Relaxed structures: In4As3Sb

In In4As3Sb, every In atom was replaced by Al or Ga. Each began in the structure of In4As3Sb, and the atoms and the lattice relaxed within its symmetry.

In4As3Sb (Amm2), relaxed in r2SCAN (our DFT code):
{"group": "Amm2", "cell": {"a": 4.399, "b": 8.82, "c": 12.447}, "sites": [["As", "2b", 0.5, 0, 0.4999], ["As", "4d", 0, 0.2489, 0.7499], ["In", "2a", 0, 0, 0.1351], ["In", "2a", 0, 0, 0.6241], ["In", "4e", 0.5, 0.2405, 0.3711], ["Sb", "2b", 0.5, 0, 0.9991]]}

In4As3Sb (Amm2), relaxed in LDA (CP2K):
{"group": "Amm2", "cell": {"a": 4.352, "b": 8.722, "c": 12.291}, "sites": [["As", "2b", 0.5, 0, 0.5], ["As", "4d", 0, 0.2488, 0.7499], ["In", "2a", 0, 0, 0.1347], ["In", "2a", 0, 0, 0.6241], ["In", "4e", 0.5, 0.2408, 0.3712], ["Sb", "2b", 0.5, 0, 0.999]]}

Al4As3Sb (Amm2), relaxed in r2SCAN (our DFT code):
{"group": "Amm2", "cell": {"a": 4.109, "b": 8.217, "c": 11.591}, "sites": [["Al", "2a", 0, 0, 0.1358], ["Al", "2a", 0, 0, 0.6239], ["Al", "4e", 0.5, 0.2399, 0.3703], ["As", "2b", 0.5, 0, 0.4999], ["As", "4d", 0, 0.2488, 0.7501], ["Sb", "2b", 0.5, 0, 0.9996]]}

Al4As3Sb (Amm2), relaxed in LDA (CP2K):
{"group": "Amm2", "cell": {"a": 4.074, "b": 8.141, "c": 11.473}, "sites": [["Al", "2a", 0, 0, 0.1353], ["Al", "2a", 0, 0, 0.6239], ["Al", "4e", 0.5, 0.2403, 0.3705], ["As", "2b", 0.5, 0, 0.4999], ["As", "4d", 0, 0.2488, 0.7501], ["Sb", "2b", 0.5, 0, 0.9997]]}

Ga4As3Sb (Amm2), relaxed in r2SCAN (our DFT code):
{"group": "Amm2", "cell": {"a": 4.099, "b": 8.192, "c": 11.548}, "sites": [["As", "2b", 0.5, 0, 0.4993], ["As", "4d", 0, 0.2499, 0.7501], ["Ga", "2a", 0, 0, 0.1348], ["Ga", "2a", 0, 0, 0.624], ["Ga", "4e", 0.5, 0.2411, 0.3708], ["Sb", "2b", 0.5, 0, 0.0001]]}

Ga4As3Sb (Amm2), relaxed in LDA (CP2K):
{"group": "Amm2", "cell": {"a": 4.059, "b": 8.132, "c": 11.457}, "sites": [["As", "2b", 0.5, 0, 0.4996], ["As", "4d", 0, 0.2499, 0.7499], ["Ga", "2a", 0, 0, 0.1348], ["Ga", "2a", 0, 0, 0.6242], ["Ga", "4e", 0.5, 0.2405, 0.3711], ["Sb", "2b", 0.5, 0, 0.9993]]}

Ga4As3Sb (Amm2), held on the lattice of In4As3Sb, relaxed in r2SCAN (our DFT code):
{"group": "Amm2", "cell": {"a": 4.399, "b": 8.82, "c": 12.447}, "sites": [["As", "2b", 0.5, 0, 0.4979], ["As", "4d", 0, 0.2469, 0.25], ["Ga", "2a", 0, 0, 0.1346], ["Ga", "2a", 0, 0, 0.6234], ["Ga", "4e", 0.5, 0.241, 0.3718], ["Sb", "2b", 0.5, 0, 0.0005]]}

Ga4As3Sb (Amm2), held on the lattice of In4As3Sb, relaxed in PBEsol (our DFT code):
{"group": "Amm2", "cell": {"a": 4.382, "b": 8.785, "c": 12.381}, "sites": [["As", "2b", 0.5, 0, 0.4981], ["As", "4d", 0, 0.2474, 0.25], ["Ga", "2a", 0, 0, 0.1347], ["Ga", "2a", 0, 0, 0.6236], ["Ga", "4e", 0.5, 0.241, 0.3717], ["Sb", "2b", 0.5, 0, 0.0003]]}

Ga4As3Sb (Amm2), held on the lattice of In4As3Sb, relaxed in LDA (CP2K):
{"group": "Amm2", "cell": {"a": 4.352, "b": 8.723, "c": 12.292}, "sites": [["As", "2b", 0.5, 0, 0.4982], ["As", "4d", 0, 0.2475, 0.25], ["Ga", "2a", 0, 0, 0.1343], ["Ga", "2a", 0, 0, 0.6236], ["Ga", "4e", 0.5, 0.2413, 0.3718], ["Sb", "2b", 0.5, 0, 0.0003]]}
